HfMoTa2Si4 (Pmmm)

This crystal was derived from HfTiV2Si4 (Pmm2; itself made from TiSi by substitution) by replacing V by W, then replacing Ti by Mo, then replacing W by Ta.

We optimised the atoms and lattice with plane-wave r2SCAN in our DFT code, keeping the symmetry. For comparison we relaxed it with the hybrid HSE06 (our DFT code) and PBEsol (our DFT code).

Computing times, on virtual CPUs of a shared AMD EPYC server
Method | k-points | One run
r2SCAN (our DFT code) | 12×5×8 | 90 s on 1 CPU
r2SCAN (GPAW) | 12×5×8 | not given
PBEsol (our DFT code) | 12×5×8 | 54 s on 1 CPU
rMS-RPBEl (VASP) | 12×5×8 | not given
r2SCAN (our DFT code, second run) | 12×5×8 | 71 s on 1 CPU
HSE06 (our DFT code) | 10×4×7 | 1.7 min on 4 CPUs
One run is the wall time to compute the 8-atom cell from scratch, at fixed geometry with those k-points, plus any analysis of its bands, orbitals and charges, which differs between methods.

A machine-learned potential finds that this structure, once disturbed, distorts and gains at least 63 meV per atom. HSE06 tends to make a metal's bands too wide and its moments too large, so a GGA is often nearer to measurement. The density of states is a broadened average over interpolated bands, and can be 20% or more from the value at the Fermi level itself.

The crystal is orthorhombic (Pmmm). Its primitive cell in extended XYZ format, in Å:
8
Lattice="3.5545 0 0 0 7.5219 0 0 0 4.6905" pbc="T T T"
Si 0 5.706 2.583
Si 0 1.816 2.583
Si 1.777 1.857 0.238
Si 1.777 5.665 0.238
Mo 1.777 0 2.583
Ta 0 3.761 0.238
Ta 0 0 0.238
Hf 1.777 3.761 2.583

Formation energy (eV/atom): r2SCAN gives −0.206, HSE06 gives −0.246, PBEsol gives −0.295
Volume per atom (Å³): r2SCAN gives 15.68, HSE06 gives 15.69, PBEsol gives 15.47
Density of states at E_F (states/eV per atom): r2SCAN gives 0.44, HSE06 gives 0.38, PBEsol gives 0.47
Highest phonon at Γ (cm⁻¹): HSE06 gives 403, PBEsol gives 388

It has no band gap in r2SCAN. It has none in HSE06 either. The machine-learned potential SevenNet-l3i5 has no result, as it relaxes the parent to another structure.

At 0 K, PBEsol finds it unstable, with imaginary vibration at the zone centre (down to 95i cm⁻¹).